Relaxed structures: LaAuTe

In LaAuTe, every Au atom was replaced by Cu, Ag or In. Each began in the structure of LaAuTe, and the atoms and the lattice relaxed within its symmetry.

LaAuTe (P4/nmm), relaxed in PBEsol:
{"group": "P4/nmm", "origin": 2, "cell": {"a": 4.434, "c": 8.474}, "sites": [["Au", "2a", 0.25, 0.75, 0], ["La", "2c", 0.25, 0.25, 0.7417], ["Te", "2c", 0.25, 0.25, 0.3518]]}

LaAuTe (P4/nmm), relaxed in HISS:
{"group": "P4/nmm", "origin": 2, "cell": {"a": 4.478, "c": 8.746}, "sites": [["Au", "2a", 0.25, 0.75, 0], ["La", "2c", 0.25, 0.25, 0.7389], ["Te", "2c", 0.25, 0.25, 0.3566]]}

LaAuTe (P4/nmm), relaxed in HSE06:
{"group": "P4/nmm", "origin": 2, "cell": {"a": 4.48, "c": 8.708}, "sites": [["Au", "2a", 0.25, 0.75, 0], ["La", "2c", 0.25, 0.25, 0.7397], ["Te", "2c", 0.25, 0.25, 0.356]]}

LaCuTe (P4/nmm), unstable to distortion according to a learned potential, relaxed in PBEsol:
{"group": "P4/nmm", "origin": 2, "cell": {"a": 4.438, "c": 7.968}, "sites": [["Cu", "2a", 0.25, 0.75, 0], ["La", "2c", 0.25, 0.25, 0.7455], ["Te", "2c", 0.25, 0.25, 0.3329]]}

LaCuTe (P4/nmm), unstable to distortion according to a learned potential, relaxed in HISS:
{"group": "P4/nmm", "origin": 2, "cell": {"a": 4.423, "c": 8.697}, "sites": [["Cu", "2a", 0.25, 0.75, 0], ["La", "2c", 0.25, 0.25, 0.7388], ["Te", "2c", 0.25, 0.25, 0.3539]]}

LaCuTe (P4/nmm), unstable to distortion according to a learned potential, relaxed in HSE06:
{"group": "P4/nmm", "origin": 2, "cell": {"a": 4.42, "c": 8.645}, "sites": [["Cu", "2a", 0.25, 0.75, 0], ["La", "2c", 0.25, 0.25, 0.7402], ["Te", "2c", 0.25, 0.25, 0.353]]}

LaAgTe (P4/nmm), relaxed in PBEsol:
{"group": "P4/nmm", "origin": 2, "cell": {"a": 4.39, "c": 8.773}, "sites": [["Ag", "2a", 0.25, 0.75, 0], ["La", "2c", 0.25, 0.25, 0.7295], ["Te", "2c", 0.25, 0.25, 0.3555]]}

LaAgTe (P4/nmm), relaxed in HISS:
{"group": "P4/nmm", "origin": 2, "cell": {"a": 4.454, "c": 9.064}, "sites": [["Ag", "2a", 0.25, 0.75, 0], ["La", "2c", 0.25, 0.25, 0.7239], ["Te", "2c", 0.25, 0.25, 0.3585]]}

LaAgTe (P4/nmm), relaxed in HSE06:
{"group": "P4/nmm", "origin": 2, "cell": {"a": 4.45, "c": 9.024}, "sites": [["Ag", "2a", 0.25, 0.75, 0], ["La", "2c", 0.25, 0.25, 0.7251], ["Te", "2c", 0.25, 0.25, 0.3583]]}

LaInTe (P4/nmm), relaxed in PBEsol:
{"group": "P4/nmm", "origin": 2, "cell": {"a": 4.474, "c": 8.852}, "sites": [["In", "2a", 0.25, 0.75, 0], ["La", "2c", 0.25, 0.25, 0.6957], ["Te", "2c", 0.25, 0.25, 0.3312]]}

LaInTe (P4/nmm), relaxed in HISS:
{"group": "P4/nmm", "origin": 2, "cell": {"a": 4.502, "c": 9.209}, "sites": [["In", "2a", 0.25, 0.75, 0], ["La", "2c", 0.25, 0.25, 0.7003], ["Te", "2c", 0.25, 0.25, 0.3427]]}

LaInTe (P4/nmm), relaxed in HSE06:
{"group": "P4/nmm", "origin": 2, "cell": {"a": 4.518, "c": 9.068}, "sites": [["In", "2a", 0.25, 0.75, 0], ["La", "2c", 0.25, 0.25, 0.6966], ["Te", "2c", 0.25, 0.25, 0.3356]]}

LaCuTe (P4/nmm), held on the lattice of LaAuTe, relaxed in r2SCAN:
{"group": "P4/nmm", "origin": 2, "cell": {"a": 4.503, "c": 8.672}, "sites": [["Cu", "2a", 0.25, 0.75, 0], ["La", "2c", 0.25, 0.25, 0.7456], ["Te", "2c", 0.25, 0.25, 0.3481]]}

LaCuTe (P4/nmm), held on the lattice of LaAuTe, relaxed in PBEsol:
{"group": "P4/nmm", "origin": 2, "cell": {"a": 4.431, "c": 8.503}, "sites": [["Cu", "2a", 0.25, 0.75, 0], ["La", "2c", 0.25, 0.25, 0.7468], ["Te", "2c", 0.25, 0.25, 0.3462]]}

LaCuTe (P4/nmm), held on the lattice of LaAuTe, relaxed in HISS:
{"group": "P4/nmm", "origin": 2, "cell": {"a": 4.482, "c": 8.736}, "sites": [["Cu", "2a", 0.25, 0.75, 0], ["La", "2c", 0.25, 0.25, 0.7373], ["Te", "2c", 0.25, 0.25, 0.3527]]}

LaCuTe (P4/nmm), held on the lattice of LaAuTe, relaxed in HSE06:
{"group": "P4/nmm", "origin": 2, "cell": {"a": 4.483, "c": 8.7}, "sites": [["Cu", "2a", 0.25, 0.75, 0], ["La", "2c", 0.25, 0.25, 0.7388], ["Te", "2c", 0.25, 0.25, 0.3515]]}
